Relaxed structures: AlN

A uniaxial stress strained AlN along [111]. Positive strain is tensile. The atoms and the rest of the lattice relaxed, so that the only stress is the imposed one.

AlN (Fm-3m), -1.6% uniaxial strain along [111], relaxed in r2SCAN (VASP):
{"group": "R-3m", "cell": {"a": 2.856, "c": 6.875}, "sites": [["Al", "3a", 0, 0, 0], ["N", "3b", 0, 0, 0.5]]}

AlN (Fm-3m), -1.6% uniaxial strain along [111], relaxed in PBEsol (Quantum ESPRESSO):
{"group": "R-3m", "cell": {"a": 2.867, "c": 6.901}, "sites": [["Al", "3a", 0, 0, 0], ["N", "3b", 0, 0, 0.5]]}

AlN (Fm-3m), -1.6% uniaxial strain along [111], relaxed in LDA (GPAW):
{"group": "R-3m", "cell": {"a": 2.846, "c": 6.85}, "sites": [["Al", "3a", 0, 0, 0], ["N", "3b", 0, 0, 0.5]]}

AlN (Fm-3m), -0.8% uniaxial strain along [111], relaxed in r2SCAN (VASP):
{"group": "R-3m", "cell": {"a": 2.854, "c": 6.931}, "sites": [["Al", "3a", 0, 0, 0], ["N", "3b", 0, 0, 0.5]]}

AlN (Fm-3m), -0.8% uniaxial strain along [111], relaxed in PBEsol (Quantum ESPRESSO):
{"group": "R-3m", "cell": {"a": 2.865, "c": 6.957}, "sites": [["Al", "3a", 0, 0, 0], ["N", "3b", 0, 0, 0.5]]}

AlN (Fm-3m), -0.8% uniaxial strain along [111], relaxed in LDA (GPAW):
{"group": "R-3m", "cell": {"a": 2.844, "c": 6.905}, "sites": [["Al", "3a", 0, 0, 0], ["N", "3b", 0, 0, 0.5]]}

AlN (Fm-3m), +0.8% uniaxial strain along [111], relaxed in r2SCAN (VASP):
{"group": "R-3m", "cell": {"a": 2.851, "c": 7.043}, "sites": [["Al", "3a", 0, 0, 0], ["N", "3b", 0, 0, 0.5]]}

AlN (Fm-3m), +0.8% uniaxial strain along [111], relaxed in PBEsol (Quantum ESPRESSO):
{"group": "R-3m", "cell": {"a": 2.861, "c": 7.069}, "sites": [["Al", "3a", 0, 0, 0], ["N", "3b", 0, 0, 0.5]]}

AlN (Fm-3m), +0.8% uniaxial strain along [111], relaxed in LDA (GPAW):
{"group": "R-3m", "cell": {"a": 2.84, "c": 7.017}, "sites": [["Al", "3a", 0, 0, 0], ["N", "3b", 0, 0, 0.5]]}

AlN (Fm-3m), +1.6% uniaxial strain along [111], relaxed in r2SCAN (VASP):
{"group": "R-3m", "cell": {"a": 2.85, "c": 7.099}, "sites": [["Al", "3a", 0, 0, 0], ["N", "3b", 0, 0, 0.5]]}

AlN (Fm-3m), +1.6% uniaxial strain along [111], relaxed in PBEsol (Quantum ESPRESSO):
{"group": "R-3m", "cell": {"a": 2.86, "c": 7.125}, "sites": [["Al", "3a", 0, 0, 0], ["N", "3b", 0, 0, 0.5]]}

AlN (Fm-3m), +1.6% uniaxial strain along [111], relaxed in LDA (GPAW):
{"group": "R-3m", "cell": {"a": 2.838, "c": 7.072}, "sites": [["Al", "3a", 0, 0, 0], ["N", "3b", 0, 0, 0.5]]}

AlN (Fm-3m), +1.6% uniaxial strain along [111], other dimensions held, relaxed in r2SCAN (VASP):
{"group": "R-3m", "cell": {"a": 2.852, "c": 7.099}, "sites": [["Al", "3a", 0, 0, 0], ["N", "3b", 0, 0, 0.5]]}

AlN (Fm-3m), +1.6% uniaxial strain along [111], other dimensions held, relaxed in PBEsol (Quantum ESPRESSO):
{"group": "R-3m", "cell": {"a": 2.863, "c": 7.125}, "sites": [["Al", "3a", 0, 0, 0], ["N", "3b", 0, 0, 0.5]]}

AlN (Fm-3m), +1.6% uniaxial strain along [111], other dimensions held, relaxed in LDA (GPAW):
{"group": "R-3m", "cell": {"a": 2.842, "c": 7.072}, "sites": [["Al", "3a", 0, 0, 0], ["N", "3b", 0, 0, 0.5]]}
